Relaxed structures: Sr2BiNbO6

In Sr2BiNbO6, every Sr atom was replaced by Ca, Ba or Pb. Each began in the structure of Sr2BiNbO6, and the atoms and the lattice relaxed within its symmetry.

Ca2BiNbO6 (P4/mmm), unstable to distortion according to a learned potential, relaxed in PBEsol (VASP):
{"group": "P4/mmm", "cell": {"a": 4.195, "c": 8.331}, "sites": [["Bi", "1d", 0.5, 0.5, 0.5], ["Ca", "2g", 0, 0, 0.2415], ["Nb", "1c", 0.5, 0.5, 0], ["O", "2e", 0, 0.5, 0.5], ["O", "2f", 0, 0.5, 0], ["O", "2h", 0.5, 0.5, 0.2284]]}

Ca2BiNbO6 (P4/mmm), held on the lattice of Sr2BiNbO6, relaxed in PBEsol (VASP):
{"group": "P4/mmm", "cell": {"a": 4.229, "c": 8.413}, "sites": [["Bi", "1d", 0.5, 0.5, 0.5], ["Ca", "2g", 0, 0, 0.2447], ["Nb", "1c", 0.5, 0.5, 0], ["O", "2e", 0, 0.5, 0.5], ["O", "2f", 0, 0.5, 0], ["O", "2h", 0.5, 0.5, 0.2269]]}
